Relaxed structures: Ag2TaNbO6

Films of Ag2TaNbO6 with (11-20) faces were cut to different thicknesses. Each has the bulk's composition, and bare surfaces. The in-plane lattice was held at the bulk's, and all atoms relaxed.

The (11-20) surface of Ag2TaNbO6 (R-3), 5.5 Å film, relaxed in PBEsol (VASP):
20
Lattice="7.8181 -0.0001 0 -0.1656 5.584 0 0 0 18.0901" pbc="T T F"
O -0.056 4.486 6.544
Ag 1.812 5.544 6.726
O 3.9 0.93 6.763
Ag 5.642 5.385 6.886
O 5.734 2.982 7.548
O 1.926 2.654 7.595
Nb 0.095 3.161 7.825
Ta 3.974 2.385 7.95
O 7.516 1.249 8.498
O 3.597 4.287 8.705
O 0.064 4.089 9.385
O 4.128 1.543 9.592
Ta 7.67 0.407 10.14
Nb 3.566 5.215 10.265
O 1.9 0.138 10.495
O 5.745 5.394 10.542
Ag 5.836 2.991 11.205
O 7.745 1.862 11.327
Ag 1.848 2.832 11.364
O 3.716 3.89 11.546

The (11-20) surface of Ag2TaNbO6 (R-3), 8.2 Å film, relaxed in PBEsol (VASP):
30
Lattice="7.8181 -0.0001 0 -0.1656 5.584 0 0 0 20.8248" pbc="T T F"
O 4.004 1.166 6.645
O 0.456 4.227 6.612
Ag 2.174 5.424 6.702
O 5.843 3.067 7.355
Ag 5.708 5.58 7.458
O 1.975 2.542 7.835
Ta 3.911 2.607 7.838
Nb -0.072 2.949 7.776
O 7.54 1.067 8.721
O 3.853 4.481 8.753
O 4.28 1.69 9.416
O 7.681 3.885 9.383
O 1.958 0.195 10.198
Ag 1.85 2.675 10.233
Ta 0 0 10.412
Nb 3.909 0 10.412
Ag 5.802 2.909 10.592
O 5.694 5.389 10.627
O -0.029 1.699 11.442
O 3.373 3.893 11.409
O 3.8 1.103 12.072
O 0.112 4.517 12.104
Nb 7.725 2.635 13.048
Ta 3.742 2.977 12.987
O 5.678 3.042 12.99
Ag 1.945 0.004 13.367
O 1.81 2.517 13.47
Ag 5.479 0.16 14.123
O 7.197 1.357 14.213
O 3.648 4.418 14.18

The (11-20) surface of Ag2TaNbO6 (R-3), 10.9 Å film, relaxed in PBEsol (VASP):
40
Lattice="7.8181 -0.0001 0 -0.1656 5.584 0 0 0 23.5596" pbc="T T F"
O 3.932 0.956 6.645
O -0.043 4.523 6.583
Ag 1.846 5.558 6.737
Ag 5.719 5.472 6.865
O 5.836 2.905 7.412
O 1.97 2.688 7.483
Ta 4.022 2.434 7.804
Nb 0.111 3.104 7.772
O 7.639 1.23 8.655
O 3.729 4.298 8.728
O 4.182 1.549 9.406
O 0.102 4.009 9.357
O 1.989 0.23 10.312
Ta 7.776 0.289 10.299
Nb 3.697 5.264 10.332
O 5.739 5.319 10.442
Ag 1.874 2.709 10.475
Ag 5.799 2.854 10.528
O 7.654 1.785 11.469
O 3.582 3.801 11.526
O 0.079 4.575 12.034
O 3.99 1.007 12.091
Ag 5.68 5.522 13.031
Ag 1.953 0.083 13.085
O 5.74 3.057 13.118
O 1.837 2.562 13.247
Nb -0.036 3.112 13.227
Ta 3.868 2.503 13.261
O 7.462 1.243 14.153
O 3.559 4.367 14.203
O -0.069 4.078 14.832
O 4.005 1.562 14.905
Ta 7.622 0.358 15.755
Nb 3.549 5.272 15.787
O 1.856 0.104 16.077
O 5.643 5.471 16.148
Ag 5.759 2.904 16.695
Ag 1.814 2.818 16.822
O 7.713 1.835 16.915
O 3.704 3.853 16.977
